Relaxed structures: Y2Ni2SiTe

Films of Y2Ni2SiTe with (11-20) faces were cut to different thicknesses. Each has the bulk's composition, and bare surfaces. Indices refer to the conventional cell of the ordered crystal (R3m). On the cubic axes of the simpler crystal in which Si and Te aren't told apart, (11-20) is of the type {110}. The in-plane lattice was held at the bulk's, and all atoms relaxed.

The (11-20) surface of Y2Ni2SiTe (R3m), 4.3 Å film, relaxed in LDA (Quantum ESPRESSO):
12
Lattice="7.5165 -0.0004 0 -2.4439 7.0102 0 0 0 15.1434" pbc="T T F"
Y 3.852 5.199 6.266
Y 1.262 1.806 6.376
Te 3.721 0.029 6.471
Ni 3.995 2.607 6.769
Ni -1.217 6.01 6.799
Si 6.095 3.627 7.003
Si 7.317 0.122 8.14
Ni 0.004 2.505 8.344
Ni 2.773 6.112 8.374
Te 2.499 3.534 8.673
Y 0.04 5.311 8.767
Y 5.074 1.694 8.877

The (11-20) surface of Y2Ni2SiTe (R3m), 6.4 Å film, relaxed in LDA (Quantum ESPRESSO):
18
Lattice="7.5165 -0.0004 0 -2.4439 7.0102 0 0 0 17.2868" pbc="T T F"
Te 3.661 0.092 6.261
Y 3.824 5.317 6.367
Y 1.069 1.747 6.543
Ni 3.995 2.662 6.624
Ni -1.263 6.032 6.747
Si 6.093 3.665 6.835
Y 5.157 1.569 8.643
Ni -0.069 2.652 8.643
Te 2.607 3.411 8.643
Y 0.201 5.309 8.643
Ni 2.884 5.984 8.643
Si -2.373 6.887 8.643
Si 6.093 3.665 10.452
Ni -1.263 6.032 10.54
Y 1.069 1.747 10.744
Ni 3.995 2.662 10.662
Y 3.824 5.317 10.92
Te 3.661 0.092 11.026

The (11-20) surface of Y2Ni2SiTe (R3m), 8.6 Å film, relaxed in LDA (Quantum ESPRESSO):
24
Lattice="7.5165 -0.0004 0 -2.4439 7.0102 0 0 0 19.4303" pbc="T T F"
Y 3.85 5.309 6.333
Y 1.132 1.715 6.397
Te 3.702 0.044 6.483
Ni 3.989 2.667 6.66
Si 6.103 3.656 6.795
Ni -1.27 6.024 6.751
Ni 0.014 2.566 8.464
Te 2.539 3.496 8.528
Ni 2.704 6.12 8.528
Si 5.056 7.003 8.497
Y 5.168 1.739 8.756
Y -0.014 5.225 8.766
Y 1.208 1.72 10.664
Y 3.946 5.244 10.675
Ni 3.926 2.615 10.902
Si 6.278 3.498 10.933
Te 1.317 7.001 10.903
Ni -1.208 6.071 10.966
Si 7.325 0.151 12.635
Ni -0.049 2.519 12.679
Ni 2.767 6.172 12.77
Te 2.48 3.549 12.947
Y -0.09 5.22 13.034
Y 5.072 1.804 13.098
